Relaxed structures: Zr2PdAl3

Films of Zr2PdAl3 with (10-10) faces were cut to different thicknesses. Each has the bulk's composition, and bare surfaces. Indices refer to the conventional cell of the ordered crystal (P63/mmc). The in-plane lattice was held at the bulk's, and all atoms relaxed.

Zr2PdAl3 (P63/mmc), relaxed in PBEsol:
{"group": "P6_3/mmc", "cell": {"a": 5.338, "c": 8.243}, "sites": [["Al", "6h", 0.1697, 0.3394, 0.75], ["Pd", "2a", 0, 0, 0], ["Zr", "4f", "1/3", "2/3", 0.0699]]}

The (10-10) surface of Zr2PdAl3 (P63/mmc), 4.6 Å film, relaxed in r2SCAN:
12
Lattice="5.3548 0 0 0 8.3502 0 0 0 16.1379" pbc="T T F"
Al 2.677 2.088 6.45
Zr 0 0.565 6.627
Zr 0 3.61 6.627
Al 1.288 6.263 7.321
Al 4.067 6.263 7.321
Pd 2.677 0 8.069
Pd 2.677 4.175 8.069
Al 1.288 2.088 8.817
Al 4.067 2.088 8.817
Zr 0 4.74 9.511
Zr 0 7.786 9.511
Al 2.677 6.263 9.687

The (10-10) surface of Zr2PdAl3 (P63/mmc), 4.6 Å film, relaxed in PBEsol:
12
Lattice="5.3379 0 0 0 8.2431 0 0 0 16.1379" pbc="T T F"
Al 2.669 2.061 6.466
Zr 0 0.564 6.679
Zr 0 3.558 6.679
Al 1.286 6.182 7.275
Al 4.051 6.182 7.275
Pd 2.669 0 8.069
Pd 2.669 4.122 8.069
Al 1.286 2.061 8.863
Al 4.051 2.061 8.863
Zr 0 4.685 9.459
Zr 0 7.679 9.459
Al 2.669 6.182 9.672

The (10-10) surface of Zr2PdAl3 (P63/mmc), 9.2 Å film, relaxed in r2SCAN:
24
Lattice="5.3548 0 0 0 8.3502 0 0 0 20.7611" pbc="T T F"
Al 2.677 2.088 6.438
Zr 0 0.587 6.692
Zr 0 3.588 6.692
Al 1.262 6.263 7.338
Al 4.093 6.263 7.338
Pd 2.677 4.213 7.958
Pd 2.677 8.312 7.958
Al 1.33 2.088 8.838
Al 4.024 2.088 8.838
Al 2.677 6.263 9.634
Zr 0 4.746 9.672
Zr 0 7.779 9.672
Zr 2.677 0.571 11.089
Al 0 2.088 11.127
Zr 2.677 3.604 11.089
Al 1.347 6.263 11.923
Al 4.008 6.263 11.923
Pd 0 0.038 12.803
Pd 0 4.137 12.803
Al 1.415 2.088 13.423
Al 3.94 2.088 13.423
Zr 2.677 4.762 14.069
Zr 2.677 7.763 14.069
Al 0 6.263 14.323

The (10-10) surface of Zr2PdAl3 (P63/mmc), 9.2 Å film, relaxed in PBEsol:
24
Lattice="5.3379 0 0 0 8.2431 0 0 0 20.7611" pbc="T T F"
Al 2.669 2.061 6.441
Zr 0 0.593 6.726
Zr 0 3.529 6.726
Al 1.258 6.182 7.326
Al 4.08 6.182 7.326
Pd 2.669 4.154 7.967
Pd 2.669 8.211 7.967
Al 1.327 2.061 8.862
Al 4.011 2.061 8.862
Al 2.669 6.182 9.626
Zr 0 4.687 9.665
Zr 0 7.678 9.665
Zr 2.669 0.565 11.096
Al 0 2.061 11.135
Zr 2.669 3.556 11.096
Al 1.342 6.182 11.899
Al 3.996 6.182 11.899
Pd 0 0.032 12.794
Pd 0 4.089 12.794
Al 1.411 2.061 13.435
Al 3.927 2.061 13.435
Zr 2.669 4.714 14.035
Zr 2.669 7.65 14.035
Al 0 6.182 14.32

The (10-10) surface of Zr2PdAl3 (P63/mmc), 13.9 Å film, relaxed in r2SCAN:
36
Lattice="5.3548 0 0 0 8.3502 0 0 0 25.3843" pbc="T T F"
Al 2.677 2.088 6.439
Zr 0 0.591 6.674
Zr 0 3.584 6.674
Al 1.263 6.263 7.326
Al 4.091 6.263 7.326
Pd 2.677 4.212 7.961
Pd 2.677 8.313 7.961
Al 1.331 2.088 8.842
Al 4.023 2.088 8.842
Zr 0 4.737 9.634
Al 2.677 6.263 9.639
Zr 0 7.788 9.634
Zr 2.677 0.588 11.126
Al 0 2.088 11.129
Zr 2.677 3.587 11.126
Al 1.362 6.263 11.917
Al 3.993 6.263 11.917
Pd 0 0 12.692
Pd 0 4.175 12.692
Al 1.362 2.088 13.467
Al 3.993 2.088 13.467
Zr 2.677 4.764 14.258
Al 0 6.263 14.255
Zr 2.677 7.762 14.258
Al 2.677 2.088 15.745
Zr 0 0.562 15.751
Zr 0 3.613 15.751
Al 1.331 6.263 16.543
Al 4.023 6.263 16.543
Pd 2.677 0.037 17.423
Pd 2.677 4.138 17.423
Al 1.263 2.088 18.058
Al 4.091 2.088 18.058
Zr 0 4.766 18.711
Zr 0 7.759 18.711
Al 2.677 6.263 18.945

The (10-10) surface of Zr2PdAl3 (P63/mmc), 13.9 Å film, relaxed in PBEsol:
36
Lattice="5.3379 0 0 0 8.2431 0 0 0 25.3843" pbc="T T F"
Al 2.669 2.061 6.45
Zr 0 0.601 6.718
Zr 0 3.521 6.718
Al 1.26 6.182 7.322
Al 4.078 6.182 7.322
Pd 2.669 4.155 7.978
Pd 2.669 8.21 7.978
Al 1.329 2.061 8.872
Al 4.009 2.061 8.872
Zr 0 4.684 9.636
Al 2.669 6.182 9.644
Zr 0 7.681 9.636
Zr 2.669 0.579 11.133
Al 0 2.061 11.137
Zr 2.669 3.543 11.133
Al 1.36 6.182 11.914
Al 3.978 6.182 11.914
Pd 0 0 12.692
Pd 0 4.122 12.692
Al 1.36 2.061 13.47
Al 3.978 2.061 13.47
Al 0 6.182 14.247
Zr 2.669 4.701 14.251
Zr 2.669 7.664 14.251
Zr 0 0.562 15.749
Al 2.669 2.061 15.741
Zr 0 3.56 15.749
Al 1.329 6.182 16.512
Al 4.009 6.182 16.512
Pd 2.669 0.033 17.406
Pd 2.669 4.088 17.406
Al 1.26 2.061 18.062
Al 4.078 2.061 18.062
Zr 0 4.722 18.666
Zr 0 7.643 18.666
Al 2.669 6.182 18.934
